Relaxed structures: HfN

One point defect at a time was put into HfN: N vacancy; Hf vacancy; N interstitial. The perfect cell has 32 atoms. Its lattice was held, and the atoms relaxed.

A neutral N interstitial in HfN (Fm-3m), 32-atom cell, relaxed in LDA (VASP):
{"group": "I-43m", "cell": {"a": 8.928}, "sites": [["Hf", "8c", 0.1268, 0.1268, 0.8732], ["Hf", "24g", 0.1214, 0.3749, 0.6251], ["N", "2a", 0, 0, 0], ["N", "8c", 0.1445, 0.1445, 0.1445], ["N", "24g", 0.1246, 0.1246, 0.6285]]}
